Relaxed structures: ScHf5N5

One point defect at a time was put into ScHf5N5: Hf vacancy (site 3 of 3); N interstitial. The perfect cell has 33 atoms. Its lattice was held, and the atoms relaxed.

ScHf5N5 (P-1), relaxed in r2SCAN:
{"group": "P-1", "cell": {"a": 4.539, "b": 5.531, "c": 6.362, "alpha": 106.96, "beta": 90.0, "gamma": 114.22}, "sites": [["Hf", "1b", 0, 0, 0.5], ["Hf", "2i", 0.3308, 0.6617, 0.1635], ["Hf", "2i", 0.3311, 0.6622, 0.6696], ["N", "1d", 0.5, 0, 0], ["N", "2i", 0.1664, 0.333, 0.332], ["N", "2i", 0.1693, 0.3384, 0.8366], ["Sc", "1a", 0, 0, 0]]}

ScHf5N5 (P-1), relaxed in PBEsol:
{"group": "P-1", "cell": {"a": 4.498, "b": 5.501, "c": 6.339, "alpha": 73.05, "beta": 90.0, "gamma": 65.86}, "sites": [["Hf", "1b", 0, 0, 0.5], ["Hf", "2i", 0.3299, 0.3403, 0.1614], ["Hf", "2i", 0.3302, 0.3395, 0.6705], ["N", "1d", 0.5, 0, 0], ["N", "2i", 0.1663, 0.6676, 0.3326], ["N", "2i", 0.1681, 0.6637, 0.8354], ["Sc", "1a", 0, 0, 0]]}

A neutral Hf vacancy (site 3 of 3) in ScHf5N5 (P-1), 33-atom cell, relaxed in r2SCAN:
32
Lattice="3.0068 -2.2695 6.0289 -2.0374 4.5391 6.0273 -5.0442 -6.8086 -0.0016" pbc="T T T"
Hf -2.039 -2.251 0.982
N -4.059 -6.821 1.905
Hf -3.987 -4.608 2.072
Hf -1.035 -4.536 3.033
Hf -0.945 -0.009 3.034
N -2.999 -4.416 4.021
Hf -3.076 -2.226 4.046
N -3.05 0.004 4.026
Hf -5.021 -4.585 5.03
N -0.004 -4.542 5.039
N -5.053 -2.261 5.03
Hf 0.027 -2.222 5.021
N -0.083 -0.005 5.075
Sc -2.064 -9.018 5.956
Sc -2.058 -4.591 6.011
N -2.02 -2.268 6.02
N -2.031 2.267 6.017
N -1.973 -6.799 6.135
Sc -2.066 0.004 6.057
Hf 0.981 -0.006 6.924
N -4.067 -4.541 7.017
Hf -4.119 -2.278 6.997
N 0.99 -2.253 6.995
N -4.096 -0.012 7.052
N -1.036 -4.524 8.041
Hf -1.028 -2.262 8.007
N -1.017 -0.013 8.028
Hf -0.987 2.311 8.039
Hf -3.07 -4.533 9.048
N -0.01 2.14 10.003
Hf -0.066 -0.042 10.065
Hf -2.074 -2.267 11.123

A neutral Hf vacancy (site 3 of 3) in ScHf5N5 (P-1), 33-atom cell, relaxed in PBEsol:
32
Lattice="2.9925 -2.2492 6.0076 -2.0272 4.4985 6.0058 -5.0197 -6.7477 -0.0018" pbc="T T T"
Hf -2.033 -2.234 0.969
N -4.043 -6.761 1.912
Hf -3.959 -4.561 2.056
Hf -1.035 -4.504 3.027
Hf -0.944 -0.009 3.017
N -2.988 -4.391 4.007
Hf -3.069 -2.206 4.036
N -3.028 0.003 4.007
Hf -4.994 -4.541 5.021
N -0.007 -4.498 5.016
N -5.033 -2.243 5.008
Hf 0.031 -2.204 5.014
N -0.077 -0.003 5.045
Sc -2.053 -8.941 5.936
Sc -2.046 -4.545 5.992
N -2.011 -2.249 5.999
Sc -2.056 0.003 6.034
N -2.021 2.249 5.994
N -1.97 -6.738 6.106
Hf 0.978 -0.005 6.897
N -4.041 -4.501 6.994
Hf -4.099 -2.257 6.968
N 0.991 -2.236 6.976
N -4.069 -0.011 7.029
N -1.035 -4.49 8.017
Hf -1.006 -2.241 7.973
N -1.021 -0.007 8.003
Hf -0.972 2.283 8.003
Hf -3.06 -4.487 9.019
Hf -0.074 -0.042 10.031
N -0.014 2.139 9.969
Hf -2.063 -2.247 11.089

A neutral N interstitial in ScHf5N5 (P-1), 33-atom cell, relaxed in r2SCAN:
34
Lattice="3.0068 -2.2695 6.0289 -2.0374 4.5391 6.0273 -5.0442 -6.8086 -0.0016" pbc="T T T"
Hf -2.035 -2.272 0.981
N -4.052 -6.836 1.999
Hf -4.028 -4.557 1.988
Hf -1.017 -4.52 3.016
N -1.019 -2.27 3.014
Hf -1.02 -0.019 3.011
Hf -3.053 -6.791 4.038
N -3.03 -4.511 4.027
Hf -3.053 -2.268 4.042
N -3.023 -0.024 4.028
Hf -5.036 -4.549 5.037
N -0.015 -4.512 5.029
N -5.059 -2.274 5.032
Hf -0.003 -2.267 5.047
N 0 -0.018 5.041
N -2.037 -6.809 6.027
Sc -2.05 -4.546 6.039
N -2.033 -2.269 6.018
Sc -2.037 0 6.027
N -2.042 2.269 6.036
N -4.06 -4.534 7.021
Hf -4.083 -2.259 7.016
N 0.985 -2.296 7.028
N -4.074 0.018 7.014
Hf 0.972 -0.006 7.025
N -1.007 -4.537 8.036
Hf -1.028 -2.247 8.029
N -1.052 0.024 8.027
Hf -1.021 2.268 8.013
Hf -3.056 -4.539 9.041
N -0.061 2.267 10.047
Hf -0.04 -0.022 10.055
Hf -2.04 -2.264 11.058
Sc -4.062 -4.532 12.043

A neutral N interstitial in ScHf5N5 (P-1), 33-atom cell, relaxed in PBEsol:
34
Lattice="2.9925 -2.2492 6.0076 -2.0272 4.4985 6.0058 -5.0197 -6.7477 -0.0018" pbc="T T T"
Hf -2.024 -2.25 0.977
N -4.031 -6.762 1.995
Hf -3.998 -4.513 1.976
Hf -1.014 -4.456 3.003
N -1.014 -2.249 3.003
Hf -1.013 -0.042 3.003
Hf -3.049 -6.734 4.028
N -3.016 -4.485 4.009
Hf -3.037 -2.247 4.029
N -3.011 -0.011 4.009
Hf -5.006 -4.503 5.033
N -0.02 -4.483 5.004
N -5.043 -2.252 5.009
Hf -0.003 -2.249 5.029
N -0.005 -0.008 5.019
N -2.027 -6.748 6.006
Sc -2.036 -4.504 6.015
N -2.025 -2.248 6.007
Sc -2.027 0 6.006
N -2.029 2.248 6.005
N -4.031 -4.496 7
N 0.985 -2.265 7.009
Hf -4.068 -2.245 6.977
N -4.049 0.008 6.993
Hf 0.961 -0.004 6.985
N -1.014 -4.496 8.011
Hf -1.008 -2.232 7.991
N -1.043 0.011 8.002
Hf -1.017 2.247 7.983
Hf -3.041 -4.498 9.009
Hf -0.054 -0.017 10.028
N -0.048 2.247 10.009
Hf -2.022 -2.246 11.035
Sc -4.046 -4.493 12.003
